Relaxed structures: TiCo6Ge3Si3

In TiCo6Ge3Si3, every Co atom was replaced by Ru or Pd. Each began in the structure of TiCo6Ge3Si3, and the atoms and the lattice relaxed within its symmetry.

TiCo6Ge3Si3 (P3m1), spin-polarized, relaxed in PBE:
{"group": "P3m1", "cell": {"a": 4.954, "c": 7.57}, "sites": [["Co", "3d", 0.5022, 0.0045, 0.2507], ["Co", "3d", 0.5022, 0.0045, 0.7523], ["Ge", "1a", 0, 0, 0.6585], ["Ge", "1b", "1/3", "2/3", 0.001], ["Ge", "1b", "1/3", "2/3", 0.5007], ["Si", "1a", 0, 0, 0.3306], ["Si", "1c", "2/3", "1/3", 0.0009], ["Si", "1c", "2/3", "1/3", 0.5007], ["Ti", "1a", 0, 0, 0.9987]]}

TiPd6Ge3Si3 (P3m1), held on the lattice of TiCo6Ge3Si3, spin-polarized, relaxed in PBE:
{"group": "P3m1", "cell": {"a": 4.954, "c": 7.57}, "sites": [["Ge", "1a", 0, 0, 0.6481], ["Ge", "1b", "1/3", "2/3", 0.0014], ["Ge", "1b", "1/3", "2/3", 0.5015], ["Pd", "3d", 0.5013, 0.0025, 0.7525], ["Pd", "3d", 0.5013, 0.0025, 0.251], ["Si", "1a", 0, 0, 0.3363], ["Si", "1c", "2/3", "1/3", 0.0013], ["Si", "1c", "2/3", "1/3", 0.5015], ["Ti", "1a", 0, 0, 0.9993]]}
